Relaxed structures: Rb2NaMnF6

Films of Rb2NaMnF6 with (100) faces were cut to different thicknesses. Each has the bulk's composition, and bare surfaces. The in-plane lattice was held at the bulk's, and all atoms relaxed.

Rb2NaMnF6 (I4/mmm), spin-polarized, relaxed in HSE06:
{"group": "I4/mmm", "cell": {"a": 5.935, "c": 8.791}, "sites": [["F", "4e", 0, 0, 0.2599], ["F", "8h", 0.2221, 0.2221, 0.5], ["Mn", "2b", 0, 0, 0.5], ["Na", "2a", 0, 0, 0], ["Rb", "4d", 0, 0.5, 0.25]]}

The (100) surface of Rb2NaMnF6 (I4/mmm), 5.9 Å film, spin-polarized, relaxed in HSE06:
20
Lattice="8.7973 0 0 0 5.9341 0 0 0 18.5682" pbc="T T F"
F 0 1.621 6.644
F 0 4.313 6.644
Rb 2.012 0 7.771
Rb 6.785 0 7.771
Mn 0 2.967 7.861
F 2.186 2.967 7.913
Na 4.399 2.967 7.945
F 6.612 2.967 7.913
F 0 1.681 9.247
F 0 4.253 9.247
F 4.399 1.286 9.322
F 4.399 4.648 9.322
Na 0 0 10.624
F 2.213 0 10.655
Mn 4.399 0 10.707
F 6.584 0 10.655
Rb 2.387 2.967 10.797
Rb 6.411 2.967 10.797
F 4.399 1.346 11.925
F 4.399 4.588 11.925

The (100) surface of Rb2NaMnF6 (I4/mmm), 5.9 Å film, spin-polarized, relaxed in PBEsol:
20
Lattice="8.738 0 0 0 5.8732 0 0 0 18.5682" pbc="T T F"
F 0 1.593 6.661
F 0 4.28 6.661
Rb 1.98 0 7.841
Rb 6.758 0 7.841
Mn 0 2.937 7.876
F 2.18 2.937 7.919
Na 4.369 2.937 7.887
F 6.558 2.937 7.919
F 4.369 1.283 9.304
F 0 1.653 9.264
F 0 4.22 9.264
F 4.369 4.59 9.304
F 2.189 0 10.649
F 6.549 0 10.649
Na 0 0 10.682
Mn 4.369 0 10.692
Rb 2.389 2.937 10.727
Rb 6.349 2.937 10.727
F 4.369 1.343 11.908
F 4.369 4.53 11.908

The (100) surface of Rb2NaMnF6 (I4/mmm), 5.9 Å film, spin-polarized, relaxed in r2SCAN:
20
Lattice="8.7105 0 0 0 5.8736 0 0 0 18.5682" pbc="T T F"
F 0 1.589 6.645
F 0 4.284 6.645
Rb 1.997 0 7.814
Rb 6.714 0 7.814
Mn 0 2.937 7.864
F 2.167 2.937 7.915
Na 4.355 2.937 7.907
F 6.543 2.937 7.915
F 4.355 1.289 9.311
F 0 1.648 9.257
F 0 4.225 9.257
F 4.355 4.585 9.311
Na 0 0 10.661
F 2.188 0 10.653
Mn 4.355 0 10.704
F 6.523 0 10.653
Rb 2.359 2.937 10.754
Rb 6.352 2.937 10.754
F 4.355 1.348 11.923
F 4.355 4.526 11.923

The (100) surface of Rb2NaMnF6 (I4/mmm), 8.8 Å film, spin-polarized, relaxed in HSE06:
30
Lattice="8.7973 0 0 0 5.9341 0 0 0 21.5048" pbc="T T F"
F 0 1.626 6.538
F 0 4.308 6.538
Rb 1.978 0 7.731
Rb 6.819 0 7.731
Mn 0 2.967 7.759
F 2.196 2.967 7.847
F 6.601 2.967 7.847
Na 4.399 2.967 8.013
F 0 1.648 9.121
F 0 4.287 9.121
F 4.399 1.296 9.418
F 4.399 4.638 9.418
Na 0 0 10.752
F 2.291 0 10.752
Mn 4.399 0 10.752
F 6.506 0 10.752
Rb 2.124 2.967 10.752
Rb 6.673 2.967 10.752
F 4.399 1.296 12.086
F 4.399 4.638 12.086
F 0 1.648 12.384
F 0 4.287 12.384
Na 4.399 2.967 13.491
Mn 0 2.967 13.745
F 2.196 2.967 13.658
F 6.601 2.967 13.658
Rb 1.978 0 13.774
Rb 6.819 0 13.774
F 0 1.626 14.966
F 0 4.308 14.966

The (100) surface of Rb2NaMnF6 (I4/mmm), 8.8 Å film, spin-polarized, relaxed in PBEsol:
30
Lattice="8.738 0 0 0 5.8732 0 0 0 21.5048" pbc="T T F"
F 0 1.597 6.568
F 0 4.277 6.568
Rb 1.954 0 7.812
Rb 6.784 0 7.812
Mn 0 2.937 7.786
F 2.186 2.937 7.877
F 6.552 2.937 7.877
Na 4.369 2.937 7.987
F 0 1.621 9.15
F 0 4.252 9.15
F 4.369 1.293 9.418
F 4.369 4.58 9.418
Na 0 0 10.752
F 2.258 0 10.752
Mn 4.369 0 10.752
F 6.48 0 10.752
Rb 2.119 2.937 10.752
Rb 6.619 2.937 10.752
F 4.369 1.293 12.087
F 4.369 4.58 12.087
F 0 1.621 12.354
F 0 4.252 12.354
Na 4.369 2.937 13.517
F 2.186 2.937 13.627
F 6.552 2.937 13.627
Rb 1.954 0 13.693
Rb 6.784 0 13.693
Mn 0 2.937 13.719
F 0 1.597 14.936
F 0 4.277 14.936

The (100) surface of Rb2NaMnF6 (I4/mmm), 8.8 Å film, spin-polarized, relaxed in r2SCAN:
30
Lattice="8.7105 0 0 0 5.8736 0 0 0 21.5048" pbc="T T F"
F 0 1.592 6.564
F 0 4.281 6.564
Rb 1.97 0 7.797
Rb 6.74 0 7.797
Mn 0 2.937 7.786
F 2.177 2.937 7.874
F 6.534 2.937 7.874
Na 4.355 2.937 7.988
F 0 1.617 9.155
F 0 4.257 9.155
F 4.355 1.298 9.414
F 4.355 4.576 9.414
Na 0 0 10.752
F 2.257 0 10.752
Mn 4.355 0 10.752
F 6.453 0 10.752
Rb 2.114 2.937 10.752
Rb 6.596 2.937 10.752
F 4.355 1.298 12.09
F 4.355 4.576 12.09
F 0 1.617 12.35
F 0 4.257 12.35
Na 4.355 2.937 13.517
F 2.177 2.937 13.631
F 6.534 2.937 13.631
Rb 1.97 0 13.708
Rb 6.74 0 13.708
Mn 0 2.937 13.719
F 0 1.592 14.94
F 0 4.281 14.94

The (100) surface of Rb2NaMnF6 (I4/mmm), 11.7 Å film, spin-polarized, relaxed in HSE06:
40
Lattice="8.7973 0 0 0 5.9341 0 0 0 24.4414" pbc="T T F"
F 0 1.627 6.552
F 0 4.307 6.552
Rb 1.976 0 7.728
Rb 6.822 0 7.728
Mn 0 2.967 7.775
F 2.192 2.967 7.851
F 6.606 2.967 7.851
Na 4.399 2.967 7.964
F 0 1.651 9.14
F 0 4.283 9.14
F 4.399 1.289 9.353
F 4.399 4.645 9.353
F 2.289 0 10.708
Mn 4.399 0 10.693
F 6.508 0 10.708
Rb 2.158 2.967 10.745
Rb 6.639 2.967 10.745
Na 0 0 10.77
F 4.399 1.326 12.003
F 4.399 4.608 12.003
F 0 1.641 12.438
F 0 4.293 12.438
Rb 2.24 0 13.696
Rb 6.557 0 13.696
Mn 0 2.967 13.749
F 2.109 2.967 13.733
Na 4.399 2.967 13.671
F 6.688 2.967 13.733
F 0 1.678 15.089
F 0 4.256 15.089
F 4.399 1.316 15.302
F 4.399 4.618 15.302
Na 0 0 16.477
F 2.207 0 16.591
F 6.59 0 16.591
Mn 4.399 0 16.667
Rb 2.423 2.967 16.713
Rb 6.374 2.967 16.713
F 4.399 1.34 17.89
F 4.399 4.594 17.89

The (100) surface of Rb2NaMnF6 (I4/mmm), 11.7 Å film, spin-polarized, relaxed in PBEsol:
40
Lattice="8.738 0 0 0 5.8732 0 0 0 24.4414" pbc="T T F"
F 0 1.598 6.599
F 0 4.276 6.599
Rb 1.95 0 7.827
Rb 6.788 0 7.827
Mn 0 2.937 7.82
F 2.182 2.937 7.897
Na 4.369 2.937 7.949
F 6.556 2.937 7.897
F 0 1.624 9.188
F 0 4.249 9.188
F 4.369 1.286 9.364
F 4.369 4.588 9.364
F 2.257 0 10.727
Mn 4.369 0 10.703
F 6.481 0 10.727
Na 0 0 10.801
Rb 2.147 2.937 10.757
Rb 6.591 2.937 10.757
F 4.369 1.324 12.011
F 4.369 4.549 12.011
F 0 1.613 12.43
F 0 4.26 12.43
Na 4.369 2.937 13.641
Rb 2.222 0 13.684
Rb 6.516 0 13.684
Mn 0 2.937 13.738
F 2.112 2.937 13.715
F 6.626 2.937 13.715
F 0 1.651 15.078
F 0 4.222 15.078
F 4.369 1.312 15.254
F 4.369 4.561 15.254
Na 0 0 16.492
F 2.187 0 16.544
F 6.551 0 16.544
Mn 4.369 0 16.622
Rb 2.419 2.937 16.615
Rb 6.319 2.937 16.615
F 4.369 1.339 17.842
F 4.369 4.534 17.842

The (100) surface of Rb2NaMnF6 (I4/mmm), 11.7 Å film, spin-polarized, relaxed in r2SCAN:
40
Lattice="8.7105 0 0 0 5.8736 0 0 0 24.4414" pbc="T T F"
F 0 1.594 6.592
F 0 4.28 6.592
Rb 1.967 0 7.807
Rb 6.743 0 7.807
Mn 0 2.937 7.816
F 2.172 2.937 7.893
F 6.538 2.937 7.893
Na 4.355 2.937 7.956
F 0 1.62 9.189
F 0 4.254 9.189
F 4.355 1.292 9.366
F 4.355 4.582 9.366
F 2.255 0 10.725
Mn 4.355 0 10.71
F 6.456 0 10.725
Na 0 0 10.789
Rb 2.143 2.937 10.759
Rb 6.568 2.937 10.759
F 4.355 1.328 12.022
F 4.355 4.546 12.022
F 0 1.609 12.419
F 0 4.265 12.419
Rb 2.213 0 13.682
Rb 6.498 0 13.682
Mn 0 2.937 13.731
F 2.101 2.937 13.716
Na 4.355 2.937 13.652
F 6.61 2.937 13.716
F 0 1.645 15.075
F 0 4.229 15.075
F 4.355 1.317 15.253
F 4.355 4.556 15.253
Na 0 0 16.486
F 2.183 0 16.549
F 6.528 0 16.549
Mn 4.355 0 16.625
Rb 2.388 2.937 16.634
Rb 6.322 2.937 16.634
F 4.355 1.343 17.849
F 4.355 4.53 17.849
